Crystal record: SrFe2Ge2 (Pmmn)

The starting structure is that of CaPt2Ge2 (P21), with Pt replaced by Fe, and Ca replaced by Sr.

Method
VASP relaxed the atoms and the lattice in PBE, with PBE PAW potentials (Fe_pv, Ge_d, Sr_sv), a 520 eV cutoff, Gaussian smearing of 0.1 eV and 6×6×3 k-points along the computed cell's own vectors. The spins are collinear and spin–orbit coupling is left out, so no moment has an orbital part. An atom's moment is the part within a sphere round it, so the atoms' moments needn't add up to the cell's. In a test, such moments on V to Ni lay typically 0.2 to 0.4 μB from measured ordered moments. In a test, a search of spin orders like the one below ended with antiparallel spins for three in four known antiferromagnets, and with parallel ones for seven in eight ferromagnets.

Computing times, on virtual CPUs of a shared Intel Xeon server
Method | k-points | Work | Runs | Total CPU time
PBE (VASP) | 6×6×3 | 1 cell of 10 atoms, relaxed | 14 | 4.1 h
A total includes any relaxation, mostly from another method's geometry, and further runs for band edges, spin states, other properties or references, whose cells and meshes can differ.

The relaxed crystal lies within 0.1 Å of the higher symmetry P4/nmm. In a test of crystals so near a higher symmetry, about one in twenty had stopped over 1 meV per atom short of its minimum. The PBE formation energy is against the pure elements, each relaxed by the same method, and has no fitted corrections. In a test on known compounds, such values lay typically 0.05 eV per atom from measured enthalpies, and over 0.18 in one case of ten. It doesn't show whether the crystal is stable against other compounds.

Results
Net spin moment of the 10-atom cell: PBE gives 0.00 μB
Formation energy: PBE gives −0.146 eV/atom
Volume: PBE gives 18.41 Å³ per atom

In PBE the state given has antiparallel spins that cancel, and no gap or one of under 0.1 eV. Its spins started with sizes of 3 μB on Fe. The crystal was first relaxed from a start with parallel spins, and two other patterns of signs were then tried at that geometry. The lower lay 91 meV per atom of Fe below the first state, so it was relaxed in its turn and is the one given. The first had parallel spins, with a net moment of 8.39 μB for this cell. An order that wasn't tried may lie lower. The relaxation kept the symmetry of the atoms and their starting spins. Any distortions of under 0.02 Å were then averaged out. The crystal started in the space group P21 and ended in Pmmn. That change may belong to this one state at 0 K, and need not be seen in a sample.

Structure
The crystal is orthorhombic (Pmmn). Its 10-atom cell in fractional coordinates:
a, b, c = 4.285, 4.269, 10.061 Å; α, β, γ = 90°, 90°, 90°
Fe 0.25 0.2544 0.4985
Fe 0.25 0.7544 0.8791
Fe 0.75 0.2544 0.1209
Fe 0.75 0.7544 0.5015
Ge 0.25 0.7544 0.6217
Ge 0.75 0.7544 0.9999
Ge 0.25 0.2544 0.0001
Ge 0.75 0.2544 0.3783
Sr 0.75 0.2544 0.7478
Sr 0.25 0.7544 0.2522

Spin moments in μB, in the same order of atoms:
PBE: 2.18 2.00 −2.00 −2.18 −0.02 0.01 −0.01 0.02 0.01 −0.01